Relaxed structures: C9H5N

Hydrostatic pressure was applied to C9H5N. The atoms and the lattice relaxed at each pressure.

C9H5N (P-1), at 0.5 GPa, relaxed in r2SCAN+D3(BJ):
{"group": "P-1", "cell": {"a": 3.685, "b": 8.656, "c": 10.13, "alpha": 104.96, "beta": 93.8, "gamma": 93.3}, "sites": [["C", "2i", 0.0336, 0.7671, 0.7622], ["C", "2i", 0.0713, 0.2287, 0.126], ["C", "2i", 0.1423, 0.7587, 0.6362], ["C", "2i", 0.238, 0.7499, 0.522], ["C", "2i", 0.3242, 0.8737, 0.3338], ["C", "2i", 0.3454, 0.7419, 0.3897], ["C", "2i", 0.429, 0.8587, 0.2027], ["C", "2i", 0.4308, 0.4005, 0.8207], ["C", "2i", 0.4728, 0.6017, 0.3094], ["H", "2i", 0.184, 0.2358, 0.0316], ["H", "2i", 0.225, 0.9841, 0.3911], ["H", "2i", 0.3335, 0.5081, 0.885], ["H", "2i", 0.415, 0.9589, 0.1572], ["H", "2i", 0.4941, 0.4972, 0.3482], ["N", "2i", 0.4506, 0.2751, 0.8743]]}

C9H5N (P-1), at 0.5 GPa, relaxed in rVV10:
{"group": "P-1", "cell": {"a": 3.706, "b": 8.618, "c": 10.131, "alpha": 103.95, "beta": 94.54, "gamma": 92.89}, "sites": [["C", "2i", 0.0344, 0.7676, 0.7605], ["C", "2i", 0.0694, 0.2277, 0.1272], ["C", "2i", 0.1416, 0.7588, 0.6342], ["C", "2i", 0.2363, 0.7498, 0.5196], ["C", "2i", 0.3273, 0.8749, 0.3294], ["C", "2i", 0.3438, 0.7416, 0.3872], ["C", "2i", 0.4333, 0.4027, 0.8217], ["C", "2i", 0.4335, 0.86, 0.1984], ["C", "2i", 0.4682, 0.5998, 0.3085], ["H", "2i", 0.1826, 0.2359, 0.0328], ["H", "2i", 0.2304, 0.9867, 0.3855], ["H", "2i", 0.3385, 0.5116, 0.8847], ["H", "2i", 0.4227, 0.9615, 0.1516], ["H", "2i", 0.4858, 0.494, 0.3486], ["N", "2i", 0.4483, 0.2754, 0.8771]]}

C9H5N (P-1), at 1.5 GPa, relaxed in r2SCAN+D3(BJ):
{"group": "P-1", "cell": {"a": 3.586, "b": 8.478, "c": 10.04, "alpha": 105.44, "beta": 94.57, "gamma": 94.18}, "sites": [["C", "2i", 0.0363, 0.7737, 0.7718], ["C", "2i", 0.0684, 0.2192, 0.1151], ["C", "2i", 0.1413, 0.7616, 0.6439], ["C", "2i", 0.2336, 0.749, 0.5279], ["C", "2i", 0.3133, 0.8731, 0.3376], ["C", "2i", 0.3369, 0.7394, 0.3939], ["C", "2i", 0.4136, 0.8567, 0.2048], ["C", "2i", 0.4465, 0.4078, 0.8193], ["C", "2i", 0.4619, 0.5959, 0.3126], ["H", "2i", 0.186, 0.2282, 0.0211], ["H", "2i", 0.2148, 0.986, 0.3957], ["H", "2i", 0.3512, 0.5179, 0.8847], ["H", "2i", 0.3975, 0.9582, 0.1586], ["H", "2i", 0.4854, 0.49, 0.3521], ["N", "2i", 0.4687, 0.2803, 0.8732]]}

C9H5N (P-1), at 1.5 GPa, relaxed in rVV10:
{"group": "P-1", "cell": {"a": 3.609, "b": 8.467, "c": 10.062, "alpha": 104.96, "beta": 95.09, "gamma": 93.74}, "sites": [["C", "2i", 0.0368, 0.7744, 0.7707], ["C", "2i", 0.0667, 0.2179, 0.1156], ["C", "2i", 0.1403, 0.7616, 0.6426], ["C", "2i", 0.2319, 0.7487, 0.5262], ["C", "2i", 0.316, 0.8738, 0.335], ["C", "2i", 0.3359, 0.7388, 0.3923], ["C", "2i", 0.4184, 0.8574, 0.2025], ["C", "2i", 0.4464, 0.41, 0.8202], ["C", "2i", 0.4594, 0.594, 0.3117], ["H", "2i", 0.1841, 0.2279, 0.0218], ["H", "2i", 0.2187, 0.9878, 0.3924], ["H", "2i", 0.3528, 0.5212, 0.885], ["H", "2i", 0.405, 0.9599, 0.1556], ["H", "2i", 0.4799, 0.4871, 0.3518], ["N", "2i", 0.4645, 0.281, 0.875]]}
